Relaxed structures: MoCo3

Films of MoCo3 with (0001) faces were cut to different thicknesses. Each has the bulk's composition, and bare surfaces. The in-plane lattice was held at the bulk's, and all atoms relaxed.

The (0001) surface of MoCo3 (P63/mmc), 4.0 Å film, spin-polarized, relaxed in PBEsol (VASP):
8
Lattice="5.0349 0 0 -2.5174 4.3603 0 0 0 15.0136" pbc="T T F"
Co 1.265 0.731 6.536
Co 3.77 0.731 6.536
Co 2.517 2.899 6.536
Mo 0 2.907 6.596
Mo 2.517 1.453 8.417
Co 0 1.461 8.478
Co -1.252 3.63 8.478
Co 1.252 3.63 8.478

The (0001) surface of MoCo3 (P63/mmc), 6.0 Å film, spin-polarized, relaxed in PBEsol (VASP):
12
Lattice="5.0349 0 0 -2.5174 4.3603 0 0 0 17.0273" pbc="T T F"
Co 1.257 0.726 6.536
Co 3.778 0.726 6.536
Co 2.517 2.909 6.536
Mo 0 2.907 6.586
Co 0 1.407 8.514
Mo 2.517 1.453 8.514
Co -1.299 3.657 8.514
Co 1.299 3.657 8.514
Mo 0 2.907 10.442
Co 1.257 0.726 10.491
Co 3.778 0.726 10.491
Co 2.517 2.909 10.491

The (0001) surface of MoCo3 (P63/mmc), 8.1 Å film, spin-polarized, relaxed in PBEsol (VASP):
16
Lattice="5.0349 0 0 -2.5174 4.3603 0 0 0 19.0409" pbc="T T F"
Co 1.264 0.73 6.524
Co 3.771 0.73 6.524
Co 2.517 2.9 6.524
Mo 0 2.907 6.591
Co 0 1.413 8.505
Mo 2.517 1.453 8.468
Co -1.293 3.654 8.505
Co 1.293 3.654 8.505
Co 1.224 0.707 10.536
Co 3.811 0.707 10.536
Co 2.517 2.947 10.536
Mo 0 2.907 10.573
Mo 2.517 1.453 12.45
Co 0 1.46 12.517
Co -1.253 3.63 12.517
Co 1.253 3.63 12.517
